Relaxed structures: Mn6Co5Pt

Films of Mn6Co5Pt with (001) faces were cut to different thicknesses. Each has the bulk's composition, and bare surfaces. Indices refer to the conventional cell of the ordered crystal (Immm). On the cubic axes of the simpler crystal in which Co and Pt aren't told apart, (001) is of the type {110}. The in-plane lattice was held at the bulk's, and all atoms relaxed.

The (001) surface of Mn6Co5Pt (Immm), 6.1 Å film, spin-polarized, relaxed in r2SCAN:
12
Lattice="5.7998 0 0 0 4.0899 0 0 0 17.154" pbc="T T F"
Mn 1.493 0 6.491
Mn 4.306 0 6.491
Co 0 2.045 6.521
Co 2.9 2.045 6.476
Pt 0 0 8.577
Co 2.9 0 8.577
Mn 1.537 2.045 8.577
Mn 4.263 2.045 8.577
Co 0 2.045 10.633
Mn 1.493 0 10.663
Mn 4.306 0 10.663
Co 2.9 2.045 10.678

The (001) surface of Mn6Co5Pt (Immm), 6.1 Å film, spin-polarized, relaxed in PBEsol:
12
Lattice="5.7381 0 0 0 4.0434 0 0 0 17.154" pbc="T T F"
Mn 1.479 0 6.456
Mn 4.259 0 6.456
Co 0 2.022 6.743
Co 2.869 2.022 6.708
Pt 0 0 8.577
Co 2.869 0 8.577
Mn 1.515 2.022 8.577
Mn 4.223 2.022 8.577
Co 0 2.022 10.411
Co 2.869 2.022 10.446
Mn 1.479 0 10.698
Mn 4.259 0 10.698

The (001) surface of Mn6Co5Pt (Immm), 12.1 Å film, spin-polarized, relaxed in r2SCAN:
24
Lattice="5.7998 0 0 0 4.0899 0 0 0 23.2075" pbc="T T F"
Co 2.9 2.045 6.425
Mn 1.495 0 6.467
Mn 4.305 0 6.467
Co 0 2.045 6.473
Pt 0 0 8.548
Co 2.9 0 8.543
Mn 1.535 2.045 8.516
Mn 4.264 2.045 8.516
Co 0 2.045 10.559
Co 2.9 2.045 10.584
Mn 1.493 0 10.651
Mn 4.307 0 10.651
Co 0 0 12.623
Co 2.9 0 12.648
Mn 1.407 2.045 12.556
Mn 4.392 2.045 12.556
Mn 1.365 0 14.691
Mn 4.435 0 14.691
Co 0 2.045 14.665
Pt 2.9 2.045 14.66
Co 2.9 0 16.735
Mn 1.405 2.045 16.741
Mn 4.395 2.045 16.741
Co 0 0 16.783

The (001) surface of Mn6Co5Pt (Immm), 12.1 Å film, spin-polarized, relaxed in PBEsol:
24
Lattice="5.7381 0 0 0 4.0434 0 0 0 23.2075" pbc="T T F"
Mn 1.475 0 6.449
Mn 4.263 0 6.449
Co 2.869 2.022 6.715
Co 0 2.022 6.751
Pt 0 0 8.588
Co 2.869 0 8.597
Mn 1.516 2.022 8.579
Mn 4.222 2.022 8.579
Co 0 2.022 10.579
Co 2.869 2.022 10.608
Mn 1.476 0 10.657
Mn 4.262 0 10.657
Co 0 0 12.6
Co 2.869 0 12.629
Mn 1.393 2.022 12.551
Mn 4.345 2.022 12.551
Mn 1.353 0 14.628
Mn 4.385 0 14.628
Co 0 2.022 14.61
Pt 2.869 2.022 14.619
Co 0 0 16.492
Co 2.869 0 16.457
Mn 1.394 2.022 16.759
Mn 4.344 2.022 16.759

The (001) surface of Mn6Co5Pt (Immm), 18.2 Å film, spin-polarized, relaxed in r2SCAN:
36
Lattice="5.7998 0 0 0 4.0899 0 0 0 29.261" pbc="T T F"
Mn 1.492 0 6.431
Mn 4.308 0 6.431
Co 0 2.045 6.429
Co 2.9 2.045 6.38
Pt 0 0 8.511
Co 2.9 0 8.502
Mn 1.536 2.045 8.479
Mn 4.264 2.045 8.479
Co 0 2.045 10.529
Mn 1.493 0 10.615
Mn 4.307 0 10.615
Co 2.9 2.045 10.555
Mn 1.41 2.045 12.526
Mn 4.39 2.045 12.526
Co 0 0 12.589
Co 2.9 0 12.616
Mn 1.368 0 14.63
Mn 4.432 0 14.63
Co 0 2.045 14.63
Pt 2.9 2.045 14.63
Co 2.9 0 16.645
Co 0 0 16.672
Mn 1.41 2.045 16.735
Mn 4.39 2.045 16.735
Mn 1.493 0 18.646
Mn 4.307 0 18.646
Co 0 2.045 18.732
Co 2.9 2.045 18.706
Pt 0 0 20.75
Co 2.9 0 20.759
Mn 1.536 2.045 20.782
Mn 4.264 2.045 20.782
Mn 1.492 0 22.83
Mn 4.308 0 22.83
Co 0 2.045 22.832
Co 2.9 2.045 22.881

The (001) surface of Mn6Co5Pt (Immm), 18.2 Å film, spin-polarized, relaxed in PBEsol:
36
Lattice="5.7381 0 0 0 4.0434 0 0 0 29.261" pbc="T T F"
Mn 1.476 0 6.451
Mn 4.262 0 6.451
Co 2.869 2.022 6.718
Co 0 2.022 6.753
Pt 0 0 8.591
Co 2.869 0 8.6
Mn 1.516 2.022 8.577
Mn 4.222 2.022 8.577
Co 0 2.022 10.575
Co 2.869 2.022 10.605
Mn 1.477 0 10.656
Mn 4.262 0 10.656
Mn 1.395 2.022 12.55
Mn 4.343 2.022 12.55
Co 0 0 12.6
Co 2.869 0 12.629
Mn 1.352 0 14.63
Mn 4.387 0 14.63
Co 0 2.022 14.63
Pt 2.869 2.022 14.63
Co 2.869 0 16.632
Co 0 0 16.661
Mn 1.395 2.022 16.711
Mn 4.343 2.022 16.711
Mn 1.477 0 18.605
Mn 4.262 0 18.605
Co 0 2.022 18.686
Co 2.869 2.022 18.656
Pt 0 0 20.67
Co 2.869 0 20.661
Mn 1.516 2.022 20.684
Mn 4.222 2.022 20.684
Co 0 2.022 22.508
Co 2.869 2.022 22.543
Mn 1.476 0 22.81
Mn 4.262 0 22.81
